Relaxed structures: TiSi3O8

Biaxial strain was applied to TiSi3O8 in the (100) plane. Positive strain is tensile. Indices refer to the conventional cell of the ordered crystal (Cmmm). The atoms and the rest of the lattice relaxed, so that the only stress is the imposed one.

TiSi3O8 (Cmmm), -0.8% biaxial strain in the (100) plane, relaxed in PBEsol (VASP):
{"group": "Cmmm", "cell": {"a": 6.048, "b": 6.072, "c": 5.475}, "sites": [["O", "4i", 0, 0.3177, 0], ["O", "4j", 0, 0.3046, 0.5], ["O", "8o", 0.2013, 0, 0.2668], ["Si", "2d", 0, 0, 0.5], ["Si", "4l", 0, 0.5, 0.2552], ["Ti", "2a", 0, 0, 0]]}

TiSi3O8 (Cmmm), -1.6% biaxial strain in the (100) plane, relaxed in PBEsol (VASP):
{"group": "Cmmm", "cell": {"a": 6.023, "b": 6.07, "c": 5.431}, "sites": [["O", "4g", 0.1825, 0.5, 0], ["O", "4h", 0.1959, 0.5, 0.5], ["O", "8n", 0, 0.2018, 0.2665], ["Si", "2d", 0, 0, 0.5], ["Si", "4l", 0, 0.5, 0.255], ["Ti", "2a", 0, 0, 0]]}

TiSi3O8 (Cmmm), -2.4% biaxial strain in the (100) plane, relaxed in PBEsol (VASP):
{"group": "Cmmm", "cell": {"a": 5.975, "b": 6.092, "c": 5.387}, "sites": [["O", "4g", 0.1827, 0.5, 0], ["O", "4h", 0.1964, 0.5, 0.5], ["O", "8n", 0, 0.2024, 0.2662], ["Si", "2d", 0, 0, 0.5], ["Si", "4l", 0, 0.5, 0.2548], ["Ti", "2a", 0, 0, 0]]}

TiSi3O8 (Cmmm), -2.4% biaxial strain in the (100) plane, other dimensions held, relaxed in PBEsol (VASP):
{"group": "Cmmm", "cell": {"a": 5.975, "b": 6.026, "c": 5.387}, "sites": [["O", "4g", 0.183, 0.5, 0], ["O", "4h", 0.1969, 0.5, 0.5], ["O", "8n", 0, 0.2028, 0.2666], ["Si", "2d", 0, 0, 0.5], ["Si", "4l", 0, 0.5, 0.255], ["Ti", "2a", 0, 0, 0]]}
